Relaxed structures: Si

In pure Si, one Si atom in 32 was replaced by Mn, Ga or Bi. All runs used one cell of 32 atoms, in which the atoms and the lattice relaxed.

Mn substituting for Si in Si (I41/amd), 1 in 32, spin-polarized, relaxed in PBEsol (VASP):
{"group": "I-4m2", "cell": {"a": 9.537, "c": 10.516}, "sites": [["Mn", "2d", 0, 0.5, 0.75], ["Si", "2a", 0, 0, 0], ["Si", "2b", 0, 0, 0.5], ["Si", "2c", 0, 0.5, 0.25], ["Si", "4e", 0, 0, 0.2525], ["Si", "4f", 0, 0.5, 0.5117], ["Si", "8i", 0, 0.2491, 0.1886], ["Si", "8i", 0, 0.2515, 0.4369], ["Si", "8i", 0, 0.2532, 0.927], ["Si", "8i", 0, 0.2559, 0.6845], ["Si", "16j", 0.2471, 0.2525, 0.374]]}

Ga substituting for Si in Si (I41/amd), 1 in 32, relaxed in PBEsol (VASP):
{"group": "I-4m2", "cell": {"a": 9.557, "c": 10.612}, "sites": [["Ga", "2d", 0, 0.5, 0.75], ["Si", "2a", 0, 0, 0], ["Si", "2b", 0, 0, 0.5], ["Si", "2c", 0, 0.5, 0.25], ["Si", "4e", 0, 0, 0.2466], ["Si", "4f", 0, 0.5, 0.0058], ["Si", "8i", 0, 0.243, 0.6845], ["Si", "8i", 0, 0.2495, 0.4365], ["Si", "8i", 0, 0.25, 0.1867], ["Si", "8i", 0, 0.2522, 0.9376], ["Si", "16j", 0.2494, 0.2497, 0.8756]]}

Bi substituting for Si in Si (I41/amd), 1 in 32, relaxed in PBEsol (VASP):
{"group": "I-4m2", "cell": {"a": 9.568, "c": 10.98}, "sites": [["Bi", "2d", 0, 0.5, 0.75], ["Si", "2a", 0, 0, 0], ["Si", "2b", 0, 0, 0.5], ["Si", "2c", 0, 0.5, 0.25], ["Si", "4e", 0, 0, 0.2355], ["Si", "4f", 0, 0.5, 0.019], ["Si", "8i", 0, 0.2228, 0.6635], ["Si", "8i", 0, 0.2494, 0.4337], ["Si", "8i", 0, 0.2511, 0.1842], ["Si", "8i", 0, 0.2526, 0.9516], ["Si", "16j", 0.2452, 0.2496, 0.8816]]}
